Orthorhombic AuC2N3 from first principles

This crystal was modelled from CuC2N3 (Cmcm) by replacing Cu by Au.

Method
r2SCAN+D3(BJ): meta-GGA DFT (our DFT code), gave the structure
HSE06+D3(BJ): hybrid DFT (our DFT code), at the r2SCAN+D3(BJ) geometry
rVV10: plane-wave DFT (our DFT code), relaxed for itself

Computing times, on virtual CPUs of a shared AMD EPYC server
Method | k-points | One run
r2SCAN+D3(BJ) (our DFT code) | 9×9×2 | 51 s on 1 CPU
r2SCAN+D3(BJ) (VASP) | 9×9×2 | not given
rVV10 (our DFT code) | 9×9×2 | 29 s on 1 CPU
r2SCAN (VASP) | 9×9×2 | not given
TASK (VASP) | 9×9×2 | not given
DD-r2SCANH (VASP) | 5×5×1 | not given
HSE06+D3(BJ) (our DFT code) | 7×7×2 | 71 s on 2 CPUs
HSE06+BSE (VASP) | 10×10×2 | not given
One run is the wall time to compute the 12-atom cell from scratch, at fixed geometry with those k-points, plus any analysis of its bands, orbitals and charges, which differs between methods. One run of DD-r2SCANH (VASP) leaves out the run for its permittivity. Semilocal runs correct the energies, forces and stresses of HSE06+D3(BJ) (our DFT code) for a coarse k-mesh, and a single run's time leaves them out. The time of a method with +BSE in its name includes its semilocal bands and screening, but not the run whose gap it borrows.

The formation energy's elemental references include diamond-cubic C. The HSE06+D3(BJ) k-mesh is coarse, which can put its gap about 0.05 eV off.

Structure
data_AuC2N3
_symmetry_space_group_name_H-M 'Cmcm'
_symmetry_Int_Tables_number 63
_cell_length_a 3.385
_cell_length_b 5.824
_cell_length_c 16.691
_cell_angle_alpha 90
_cell_angle_beta 90
_cell_angle_gamma 90
loop_
_atom_site_label
_atom_site_fract_x
_atom_site_fract_y
_atom_site_fract_z
C1 0 0.1297 0.681
N1 0 0.2266 0.75
N2 0 0.0688 0.6148
Au1 0 0 0

Properties
Band gap (eV): r2SCAN+D3(BJ) gives 2.52, HSE06+D3(BJ) gives 3.15, rVV10 gives 2.13
Formation energy (eV/atom): r2SCAN+D3(BJ) gives 0.389, rVV10 gives 0.340
Volume per atom (Å³): r2SCAN+D3(BJ) gives 13.71, rVV10 gives 14.18
Harmonic-mean electron mass (m_e): r2SCAN+D3(BJ) gives 0.275, HSE06+D3(BJ) gives 0.269, rVV10 gives 0.276

In r2SCAN+D3(BJ) the gap is nearly direct; the valence edge is mainly N p and Au d; the conduction edge is mainly Au p and C p. Local-orbital LDA in the program SIESTA disagrees on the volume per atom, giving 12.43 Å³. The hybrid DD-r2SCANH in the program VASP disagrees on the band gap, giving 3.94 eV. Excitons were added by the Bethe-Salpeter equation (HSE06+BSE, in VASP), on r2SCAN bands moved rigidly to the gap of HSE06+D3(BJ). The equation's k-mesh and limited bands can put its refractive index 5% off, or 10% near the absorption edge. HSE06's gap is often 1 to 3 eV too narrow in a wide-gap crystal, and about 1 eV in a thin film, which puts the excitons too low by as much, and an index up to 15% too high. In HSE06+BSE, the mean refractive index at 589 nm is 2.55.

Stability
At 0 K, rVV10 finds a vibration that is very soft or unstable. In r2SCAN+D3(BJ) it is unstable against its elements.